Computed properties of Ta4Nb2O15 (Cm)

This crystal was modelled from Ta2O5 (Cm) by replacing 33.3% of the Ta by Nb in an ordered pattern.

r2SCAN: meta-GGA DFT (VASP), gave the structure
HSE06@PBE: hybrid DFT (GPAW), at the r2SCAN geometry
PBEsol: plane-wave DFT (VASP), relaxed for itself

Computing times, on virtual CPUs of a shared Intel Xeon server
Method | k-points | One run
r2SCAN (VASP) | 4×4×4 | not given
PBEsol (VASP) | 4×4×4 | not given
LAK (VASP) | 4×4×4 | not given
HSE06@PBE (GPAW) | 2×2×2 | 3.7 min on 6 CPUs
One run is the wall time to compute the 21-atom cell from scratch, at fixed geometry with those k-points, plus any analysis of its bands, orbitals and charges, which differs between methods.

The crystal is monoclinic, Cm (No. 8), with a = 12.655 Å, b = 7.045 Å, c = 7.157 Å, β = 121.9°. Its sites are O 2a (0.9606, 0, 0.074), 2a (0.8318, 0, 0.323), 4b (0.3641, 0.267, 0.652), 4b (0.1625, 0.296, 0.964), 4b (0.3642, 0.200, 0.032), 2a (0.7155, 0, 0.705), 4b (0.1223, 0.305, 0.287), 2a (0.4723, 0, 0.868), 2a (0.2789, 0, 0.285), 2a (0.1943, 0, 0.659), 2a (0.0626, 0, 0.881); Ta 4b (0.0138, 0.235, 0.980), 2a (0.7873, 0, 0.027), 2a (0.3095, 0, 0.574); Nb 2a (0.7351, 0, 0.467), 2a (0.2486, 0, 0.983).

Band gap (eV): r2SCAN gives 3.20, HSE06@PBE gives 4.76, PBEsol gives 2.78
Formation energy (eV/atom): r2SCAN gives −3.000, PBEsol gives −2.822
Volume per atom (Å³): r2SCAN gives 12.90, PBEsol gives 12.77
Harmonic-mean electron mass (m_e): r2SCAN gives 1.811, PBEsol gives 1.787
Harmonic-mean hole mass (m_e): r2SCAN gives 2.01, PBEsol gives 2.04

In r2SCAN the gap is indirect; the valence edge is mainly O p; the conduction edge is mainly Nb d and Ta d.

At 0 K, the machine-learned potential MACE-MPA-0 finds no imaginary vibration at the zone centre.